Pd2AuZn6 (P-62m)

The starting structure is a calculated one from the Alexandria database (agm005723135).

Method
r2SCAN: meta-GGA DFT, gave the structure
PBEsol: plane-wave DFT, relaxed for itself
MACE-MPA-0: machine-learned potential, relaxed for itself

Computing times, on virtual CPUs of a shared AMD EPYC server
Method | k-points | One run
r2SCAN | 5×5×11 | 60 s on 1 CPU
PBEsol | 5×5×11 | 29 s on 1 CPU
r2SCAN+SOC | 5×5×11 | 2.1 min on 1 CPU
HSE06 | 5×5×10 | 74 s on 6 CPUs
HSEsol+SOC | 5×5×10 | 3.7 min on 16 CPUs
MACE-MPA-0 | n/a | under 1 s on 1 CPU
One run is the wall time to compute the 9-atom cell from scratch, at fixed geometry with those k-points, plus any analysis of its bands, orbitals and charges, which differs between methods.

The resistivity is only the part that phonons cause in a perfect, ordered crystal, by the Boltzmann equation with harmonic phonons and no thermal expansion. In tests, half of 74 compounds measured 1.1 to 2 times r2SCAN's value, or 1.2 to 2.1 times PBEsol's, in part from their defects. A quarter measured more, carbides often several times as much, and a few about a third less than was computed. Spin-orbit coupling is left out, and can matter with Au: in tests with Ta, W, Re, Ir and Pt, leaving it out put the resistivity 4 to 36% low. The mean over directions is the inverse of the mean conductivity, and is near a polycrystal's value.

Structure
The crystal is hexagonal (P-62m). Its primitive cell in extended XYZ format, in Å:
9
Lattice="7.3866 0 0 -3.6933 6.397 0 0 0 2.7979" pbc="T T T"
Zn 2.268 0 0
Zn 2.559 4.433 0
Zn -1.134 1.964 0
Zn 4.617 0 1.399
Zn 1.385 2.399 1.399
Zn -2.308 3.998 1.399
Pd 0 4.265 0
Pd 3.693 2.132 0
Au 0 0 1.399

Stability
At 0 K, r2SCAN finds no imaginary vibration in a supercell of 180 atoms.

Properties
Formation energy (eV/atom): r2SCAN gives −0.295, PBEsol gives −0.291, MACE-MPA-0 gives −0.293
Volume per atom (Å³): r2SCAN gives 14.69, PBEsol gives 14.45, MACE-MPA-0 gives 15.37
Resistivity from phonons at 300 K (mean over directions), in μΩ cm: r2SCAN gives 11.2, PBEsol gives 10.1
Bulk modulus (GPa): PBEsol gives 130, MACE-MPA-0 gives 101

It has no band gap in r2SCAN. It has none in HSE06 or HSEsol+SOC either.